Relaxed structures: Cd5ZnS6

In Cd5ZnS6, one Cd atom in 20 (site 1 of 5) was replaced by Li, Al or In. All runs used one cell of 48 atoms, in which the atoms and the lattice relaxed.

Cd5ZnS6 (Pm), relaxed in HSE06:
{"group": "Pm", "cell": {"a": 7.119, "b": 4.099, "c": 10.074, "beta": 90.11}, "sites": [["Cd", "1a", 0.3368, 0, 0.3247], ["Cd", "1a", 0.6631, 0, 0.676], ["Cd", "1a", 0.9989, 0, 0.9989], ["Cd", "1b", 0.1708, 0.5, 0.6672], ["Cd", "1b", 0.8292, 0.5, 0.3355], ["S", "1a", 0.336, 0, 0.5771], ["S", "1a", 0.6504, 0, 0.9285], ["S", "1a", 0.9981, 0, 0.2505], ["S", "1b", 0.1835, 0.5, 0.9201], ["S", "1b", 0.5019, 0.5, 0.2338], ["S", "1b", 0.8321, 0.5, 0.5881], ["Zn", "1b", 0.4991, 0.5, 0.9997]]}

Li substituting for Cd (site 1 of 5) in Cd5ZnS6 (Pm), 1 in 20, relaxed in r2SCAN:
48
Lattice="-7.102 -8.1253 -0.0259 -7.102 8.1253 -0.0259 7.0653 0 -9.9979" pbc="T T T"
Cd -0.023 -4.13 -9.993
Zn -3.63 -2.047 -10.011
Zn 3.522 -1.983 -9.983
Li -7.149 0 -10.013
Cd -0.052 0 -9.996
Zn -3.63 2.047 -10.011
Zn 3.522 1.983 -9.983
Cd -0.023 4.13 -9.993
S -2.522 -4.075 -9.333
S -5.837 -1.957 -9.288
S -2.528 0 -9.33
S 4.609 0 -9.329
S -5.837 1.957 -9.288
S -2.522 4.075 -9.333
S 1.271 -2.044 -9.227
S 1.271 2.044 -9.227
Cd -2.417 -4.066 -6.802
Cd -5.906 -2.025 -6.785
Cd -2.423 0 -6.799
Cd 4.679 0 -6.825
Cd -5.906 2.025 -6.785
Cd -2.417 4.066 -6.802
Cd 1.194 -2.024 -6.689
Cd 1.194 2.024 -6.689
S -1.205 -6.102 -5.913
S -1.211 -2.03 -5.89
S -1.211 2.03 -5.89
S -1.205 6.102 -5.913
S -4.737 -4.054 -5.802
S -4.739 0 -5.797
S -4.737 4.054 -5.802
S 2.378 0 -5.747
Cd -8.336 -2.032 -3.409
Cd -8.336 2.032 -3.409
Cd -4.723 -4.066 -3.268
Cd -1.203 -1.979 -3.342
Cd -4.711 0 -3.267
Cd -1.203 1.979 -3.342
Cd -4.723 4.066 -3.268
Cd -11.889 0 -3.248
S -7.129 -4.064 -2.538
S -7.122 0 -2.536
S -7.129 4.064 -2.538
S -10.643 -2.027 -2.368
S -0.034 0 -2.382
S -10.643 2.027 -2.368
S -3.544 -2.036 -2.341
S -3.544 2.036 -2.341

Li substituting for Cd (site 1 of 5) in Cd5ZnS6 (Pm), 1 in 20, relaxed in PBEsol:
48
Lattice="-7.0401 -8.057 -0.0255 -7.0401 8.057 -0.0255 7.004 0 -9.9057" pbc="T T T"
Cd -0.021 -4.096 -9.899
Zn -3.592 -2.032 -9.916
Zn 3.489 -1.969 -9.889
Li -7.095 0 -9.907
Cd -0.051 0 -9.904
Zn -3.592 2.032 -9.916
Zn 3.489 1.969 -9.889
Cd -0.021 4.096 -9.899
S -2.495 -4.042 -9.246
S -5.789 -1.936 -9.204
S -2.502 0 -9.243
S 4.571 0 -9.243
S -5.789 1.936 -9.204
S -2.495 4.042 -9.246
S 1.254 -2.028 -9.142
S 1.254 2.028 -9.142
Cd 4.637 0 -6.76
Cd -2.393 -4.033 -6.736
Cd -5.855 -2.01 -6.723
Cd -2.4 0 -6.734
Cd -5.855 2.01 -6.723
Cd -2.393 4.033 -6.736
Cd 1.181 -2.007 -6.628
Cd 1.181 2.007 -6.628
S -1.194 -6.052 -5.858
S -1.194 6.052 -5.858
S -4.697 -4.02 -5.752
S -1.202 -2.013 -5.833
S -1.202 2.013 -5.833
S -4.697 4.02 -5.752
S -4.7 0 -5.748
S 2.355 0 -5.697
Cd -8.261 -2.016 -3.376
Cd -8.261 2.016 -3.376
Cd -1.191 -1.961 -3.309
Cd -1.191 1.961 -3.309
Cd -4.681 -4.033 -3.242
Cd -11.787 0 -3.222
Cd -4.668 0 -3.241
Cd -4.681 4.033 -3.242
S -7.067 -4.031 -2.515
S -7.058 0 -2.513
S -7.067 4.031 -2.515
S -10.551 -2.009 -2.351
S -0.034 0 -2.35
S -10.551 2.009 -2.351
S -3.513 -2.02 -2.324
S -3.513 2.02 -2.324

Li substituting for Cd (site 1 of 5) in Cd5ZnS6 (Pm), 1 in 20, relaxed in HSE06:
48
Lattice="-7.1129 -8.1507 -0.0167 -7.1129 8.1507 -0.0167 7.0892 0 -10.0314" pbc="T T T"
Cd -0.008 -4.14 -10.021
Zn -3.624 -2.052 -10.032
Zn 3.541 -1.988 -10.012
Li -7.147 0 -10.041
Cd -0.038 0 -10.026
Zn 3.541 1.988 -10.012
Zn -3.624 2.052 -10.032
Cd -0.008 4.14 -10.021
S -2.502 -4.087 -9.341
S -5.844 -1.968 -9.297
S -2.509 0 -9.338
S 4.638 0 -9.345
S -5.844 1.968 -9.297
S -2.502 4.087 -9.341
S 1.274 -2.049 -9.247
S 1.274 2.049 -9.247
Cd -2.409 -4.078 -6.806
Cd -5.913 -2.03 -6.793
Cd -2.415 0 -6.803
Cd 4.697 0 -6.841
Cd -5.913 2.03 -6.793
Cd -2.409 4.078 -6.806
Cd 1.2 -2.03 -6.707
Cd 1.2 2.03 -6.707
S -1.2 -6.12 -5.917
S -1.205 -2.037 -5.895
S -1.205 2.037 -5.895
S -1.2 6.12 -5.917
S -4.739 -4.067 -5.818
S -4.74 0 -5.813
S 2.387 0 -5.775
S -4.739 4.067 -5.818
Cd -8.342 -2.039 -3.399
Cd -8.342 2.039 -3.399
Cd -4.726 -4.076 -3.279
Cd -1.197 -1.986 -3.342
Cd -11.903 0 -3.253
Cd -4.719 0 -3.279
Cd -1.197 1.986 -3.342
Cd -4.726 4.076 -3.279
S -7.133 -4.077 -2.534
S -7.128 0 -2.532
S -7.133 4.077 -2.534
S -10.659 -2.036 -2.374
S -3.547 -2.041 -2.355
S -0.025 0 -2.395
S -10.659 2.036 -2.374
S -3.547 2.041 -2.355

Al substituting for Cd (site 1 of 5) in Cd5ZnS6 (Pm), 1 in 20, relaxed in r2SCAN:
48
Lattice="-7.0911 -8.1802 0.0008 -7.0911 8.1802 0.0008 7.0923 0 -10.0461" pbc="T T T"
Cd -0.033 -4.06 -10.02
Cd 0.019 0 -10.017
Cd -0.033 4.06 -10.02
S 4.857 0 -9.401
S -2.521 -4.016 -9.322
S -5.928 -1.863 -9.334
S -2.491 0 -9.331
S -5.928 1.863 -9.334
S -2.521 4.016 -9.322
S 1.374 -2.051 -9.246
S 1.374 2.051 -9.246
Cd -2.385 -4.03 -6.773
Cd -2.381 0 -6.783
Cd 4.724 0 -6.806
Cd -2.385 4.03 -6.773
Cd 1.233 -2.055 -6.7
Cd -5.929 -2.003 -6.727
Cd -5.929 2.003 -6.727
Cd 1.233 2.055 -6.7
S -1.225 -6.112 -5.916
S -1.156 -2.012 -5.856
S -1.156 2.012 -5.856
S -1.225 6.112 -5.916
S -4.728 -4.037 -5.832
S -4.712 0 -5.805
S 2.4 0 -5.792
S -4.728 4.037 -5.832
Cd -8.316 -2.047 -3.372
Cd -8.316 2.047 -3.372
Cd -4.702 -4.055 -3.294
Cd -1.196 -2.046 -3.323
Cd -11.775 0 -3.257
Cd -4.721 0 -3.262
Cd -1.196 2.046 -3.323
Cd -4.702 4.055 -3.294
S -7.094 -4.079 -2.502
S -7.121 0 -2.508
S -7.094 4.079 -2.502
S -10.648 -2.064 -2.352
S -10.648 2.064 -2.352
S -3.52 -2.03 -2.331
S 0.01 0 -2.286
S -3.52 2.03 -2.331
Zn -3.495 -2.107 -0.007
Zn -10.667 -1.985 -0.024
Al 0.001 0 -0.009
Zn -10.667 1.985 -0.024
Zn -3.495 2.107 -0.007

Al substituting for Cd (site 1 of 5) in Cd5ZnS6 (Pm), 1 in 20, relaxed in PBEsol:
48
Lattice="-7.033 -8.1117 -0.0001 -7.033 8.1117 -0.0001 7.0329 0 -9.9552" pbc="T T T"
Cd -0.034 -4.03 -9.931
Cd 0.017 0 -9.928
Cd -0.034 4.03 -9.931
S 4.789 0 -9.31
S -2.496 -3.99 -9.237
S 1.35 -2.035 -9.163
S -5.869 -1.865 -9.244
S -2.464 0 -9.245
S -5.869 1.865 -9.244
S 1.35 2.035 -9.163
S -2.496 3.99 -9.237
Cd -2.365 -4 -6.711
Cd -5.882 -1.988 -6.665
Cd -2.36 0 -6.722
Cd 4.684 0 -6.739
Cd -5.882 1.988 -6.665
Cd -2.365 4 -6.711
Cd 1.219 -2.037 -6.639
Cd 1.219 2.037 -6.639
S -1.214 -6.062 -5.86
S -1.214 6.062 -5.86
S -4.69 -4.006 -5.783
S -1.15 -1.997 -5.804
S -4.672 0 -5.757
S -1.15 1.997 -5.804
S -4.69 4.006 -5.783
S 2.376 0 -5.744
Cd -4.663 -4.024 -3.269
Cd -8.247 -2.029 -3.341
Cd -1.189 -2.03 -3.293
Cd -8.247 2.029 -3.341
Cd -1.189 2.03 -3.293
Cd -4.663 4.024 -3.269
Cd -11.678 0 -3.233
Cd -4.681 0 -3.239
S -7.034 -4.046 -2.482
S -7.06 0 -2.487
S -7.034 4.046 -2.482
S -10.559 -2.047 -2.336
S -3.495 -2.013 -2.317
S 0.009 0 -2.285
S -10.559 2.047 -2.336
S -3.495 2.013 -2.317
Zn -3.469 -2.08 -0.002
Zn -10.575 -1.974 -0.02
Al -0.002 0 -0.005
Zn -10.575 1.974 -0.02
Zn -3.469 2.08 -0.002

Al substituting for Cd (site 1 of 5) in Cd5ZnS6 (Pm), 1 in 20, relaxed in HSE06:
48
Lattice="-7.1026 -8.2059 0.0018 -7.1026 8.2059 0.0018 7.1052 0 -10.071" pbc="T T T"
Cd -0.03 -4.082 -10.054
Cd -0.03 4.082 -10.054
Cd 0.029 0 -10.05
S -5.944 -1.865 -9.351
S 4.871 0 -9.415
S -5.944 1.865 -9.351
S -2.511 -4.032 -9.333
S 1.358 -2.063 -9.264
S -2.476 0 -9.339
S 1.358 2.063 -9.264
S -2.511 4.032 -9.333
Cd -2.386 -4.049 -6.781
Cd -2.378 0 -6.787
Cd 4.737 0 -6.814
Cd -2.386 4.049 -6.781
Cd 1.232 -2.06 -6.715
Cd -5.939 -2.01 -6.74
Cd -5.939 2.01 -6.74
Cd 1.232 2.06 -6.715
S -1.223 -6.134 -5.923
S -4.738 -4.052 -5.851
S -1.16 -2.022 -5.864
S -1.16 2.022 -5.864
S -4.738 4.052 -5.851
S -1.223 6.134 -5.923
S -4.72 0 -5.824
S 2.401 0 -5.813
Cd -8.324 -2.052 -3.375
Cd -8.324 2.052 -3.375
Cd -4.711 -4.073 -3.308
Cd -1.197 -2.053 -3.324
Cd -11.796 0 -3.268
Cd -4.726 0 -3.277
Cd -1.197 2.053 -3.324
Cd -4.711 4.073 -3.308
S -7.105 -4.093 -2.51
S -7.127 0 -2.515
S -7.105 4.093 -2.51
S -10.664 -2.068 -2.368
S -3.53 -2.039 -2.351
S -3.53 2.039 -2.351
S -10.664 2.068 -2.368
S 0.008 0 -2.289
Zn -3.509 -2.117 -0.009
Zn -10.676 -1.99 -0.024
Al -0.002 0 -0.006
Zn -10.676 1.99 -0.024
Zn -3.509 2.117 -0.009

In substituting for Cd (site 1 of 5) in Cd5ZnS6 (Pm), 1 in 20, relaxed in r2SCAN (doubtful: the k-mesh, or the interpolation on it, may be too coarse):
48
Lattice="-7.1443 -8.1861 -0.0107 -7.1443 8.1861 -0.0107 7.1292 0 -10.0438" pbc="T T T"
Cd -0.042 -4.087 -10.046
In -7.196 0 -9.991
Cd -0.019 0 -10.044
Cd -0.042 4.087 -10.046
S -2.509 0 -9.355
S -2.52 -4.105 -9.349
S -5.796 -2.067 -9.274
S 1.289 -2.055 -9.251
S 4.532 0 -9.325
S -5.796 2.067 -9.274
S 1.289 2.055 -9.251
S -2.52 4.105 -9.349
Cd -2.419 -4.091 -6.805
Cd -2.417 0 -6.811
Cd 4.704 0 -6.774
Cd -2.419 4.091 -6.805
Cd -5.93 -2.048 -6.709
Cd 1.207 -2.048 -6.703
Cd -5.93 2.048 -6.709
Cd 1.207 2.048 -6.703
S -1.204 -6.141 -5.933
S -1.209 -2.044 -5.917
S -1.209 2.044 -5.917
S -1.204 6.141 -5.933
S -4.746 -4.096 -5.808
S -4.745 0 -5.812
S 2.378 0 -5.782
S -4.746 4.096 -5.808
Cd -1.238 -2.054 -3.375
Cd -8.362 -2.048 -3.4
Cd -8.362 2.048 -3.4
Cd -1.238 2.054 -3.375
Cd -4.738 -4.095 -3.268
Cd -11.864 0 -3.267
Cd -4.745 0 -3.269
Cd -4.738 4.095 -3.268
S -7.154 -4.098 -2.537
S -7.158 0 -2.537
S -0.007 0 -2.485
S -7.154 4.098 -2.537
S -10.688 -2.051 -2.362
S -10.688 2.051 -2.362
S -3.562 -2.046 -2.346
S -3.562 2.046 -2.346
Zn -10.674 -2.052 -0.023
Zn -3.619 -2.071 -0.005
Zn -10.674 2.052 -0.023
Zn -3.619 2.071 -0.005

In substituting for Cd (site 1 of 5) in Cd5ZnS6 (Pm), 1 in 20, relaxed in PBEsol (doubtful: the k-mesh, or the interpolation on it, may be too coarse):
48
Lattice="-7.0781 -8.1199 -0.0101 -7.0781 8.1199 -0.0101 7.0638 0 -9.9606" pbc="T T T"
Cd -0.042 -4.051 -9.96
Zn 3.485 -2.057 -9.964
Cd -0.018 0 -9.958
Zn 3.485 2.057 -9.964
Cd -0.042 4.051 -9.96
In -7.124 0 -9.926
S -2.495 -4.069 -9.268
S -2.483 0 -9.273
S -2.495 4.069 -9.268
S -5.751 -2.052 -9.191
S 1.277 -2.037 -9.172
S 4.507 0 -9.245
S 1.277 2.037 -9.172
S -5.751 2.052 -9.191
Cd -2.392 0 -6.751
Cd -2.395 -4.058 -6.745
Cd 4.668 0 -6.715
Cd -2.395 4.058 -6.745
Cd -5.879 -2.031 -6.648
Cd 1.195 -2.032 -6.648
Cd -5.879 2.031 -6.648
Cd 1.195 2.032 -6.648
S -1.195 -6.09 -5.876
S -1.198 -2.028 -5.868
S -1.198 2.028 -5.868
S -1.195 6.09 -5.876
S -4.704 -4.063 -5.761
S -4.701 0 -5.764
S -4.704 4.063 -5.761
S 2.358 0 -5.742
Cd -8.284 -2.032 -3.365
Cd -1.228 -2.042 -3.35
Cd -8.284 2.032 -3.365
Cd -1.228 2.042 -3.35
Cd -11.748 0 -3.25
Cd -4.694 -4.061 -3.245
Cd -4.701 0 -3.244
Cd -4.694 4.061 -3.245
S -7.088 -4.065 -2.512
S -7.092 0 -2.512
S -0.005 0 -2.488
S -7.088 4.065 -2.512
S -10.592 -2.034 -2.344
S -3.53 -2.029 -2.331
S -10.592 2.034 -2.344
S -3.53 2.029 -2.331
Zn -10.577 -2.032 -0.018
Zn -10.577 2.032 -0.018

In substituting for Cd (site 1 of 5) in Cd5ZnS6 (Pm), 1 in 20, relaxed in HSE06:
48
Lattice="-7.1411 -8.2251 -0.0043 -7.1411 8.2251 -0.0043 7.1351 0 -10.0835" pbc="T T T"
Cd -0.033 -4.086 -10.08
In -7.16 0 -10.067
Cd -0.001 0 -10.079
Cd -0.033 4.086 -10.08
S -2.511 -4.099 -9.363
S -2.493 0 -9.367
S 4.643 0 -9.37
S -2.511 4.099 -9.363
S 1.31 -2.058 -9.278
S -5.844 -2.045 -9.299
S -5.844 2.045 -9.299
S 1.31 2.058 -9.278
Cd -2.409 -4.101 -6.812
Cd -2.406 0 -6.816
Cd 4.729 0 -6.791
Cd -2.409 4.101 -6.812
Cd -5.935 -2.052 -6.712
Cd 1.215 -2.061 -6.726
Cd -5.935 2.052 -6.712
Cd 1.215 2.061 -6.726
S -1.21 -6.164 -5.936
S -1.198 -2.05 -5.926
S -1.198 2.05 -5.926
S -1.21 6.164 -5.936
S -4.747 -4.107 -5.833
S -4.743 0 -5.83
S 2.388 0 -5.823
S -4.747 4.107 -5.833
Cd -8.358 -2.056 -3.39
Cd -1.233 -2.078 -3.384
Cd -8.358 2.056 -3.39
Cd -1.233 2.078 -3.384
Cd -4.737 -4.11 -3.287
Cd -11.848 0 -3.293
Cd -4.743 0 -3.281
Cd -4.737 4.11 -3.287
S -7.151 -4.112 -2.532
S -7.156 0 -2.534
S -0.007 0 -2.496
S -7.151 4.112 -2.532
S -10.698 -2.06 -2.372
S -3.56 -2.055 -2.364
S -10.698 2.06 -2.372
S -3.56 2.055 -2.364
Zn -3.591 -2.097 -0.008
Zn -10.685 -2.042 -0.017
Zn -10.685 2.042 -0.017
Zn -3.591 2.097 -0.008
